Relaxed structures: Co2Pd

Films of Co2Pd with (001) faces were cut to different thicknesses. Each has the bulk's composition, and bare surfaces. Indices refer to the conventional cell of the ordered crystal (Immm). On the cubic axes of the simpler crystal in which Co and Pd aren't told apart, (001) is of the type {110}. The in-plane lattice was held at the bulk's, and all atoms relaxed.

The (001) surface of Co2Pd (Immm), 4.0 Å film, spin-polarized, relaxed in PBEsol (VASP):
3
Lattice="2.5883 0 0 0 3.4944 0 0 0 15.819" pbc="T T F"
Co 1.294 1.747 6.715
Pd 0 0 7.909
Co 1.294 1.747 9.104

The (001) surface of Co2Pd (Immm), 7.9 Å film, spin-polarized, relaxed in PBEsol (VASP):
6
Lattice="2.5883 0 0 0 3.4944 0 0 0 19.7777" pbc="T T F"
Co 1.294 1.747 6.747
Pd 0 0 7.885
Co 1.294 1.747 9.31
Co 0 0 10.467
Pd 1.294 1.747 11.893
Co 0 0 13.03

The (001) surface of Co2Pd (Immm), 11.9 Å film, spin-polarized, relaxed in PBEsol (VASP):
9
Lattice="2.5883 0 0 0 3.4944 0 0 0 23.7364" pbc="T T F"
Co 1.294 1.747 6.735
Pd 0 0 7.876
Co 1.294 1.747 9.313
Co 0 0 10.462
Pd 1.294 1.747 11.868
Co 0 0 13.275
Co 1.294 1.747 14.424
Pd 0 0 15.86
Co 1.294 1.747 17.002

The (001) surface of Co2Pd (Immm), 15.8 Å film, spin-polarized, relaxed in PBEsol (VASP):
12
Lattice="2.5883 0 0 0 3.4944 0 0 0 27.695" pbc="T T F"
Co 1.294 1.747 6.741
Pd 0 0 7.883
Co 1.294 1.747 9.314
Co 0 0 10.464
Pd 1.294 1.747 11.865
Co 0 0 13.275
Co 1.294 1.747 14.42
Pd 0 0 15.83
Co 1.294 1.747 17.231
Co 0 0 18.382
Pd 1.294 1.747 19.812
Co 0 0 20.954
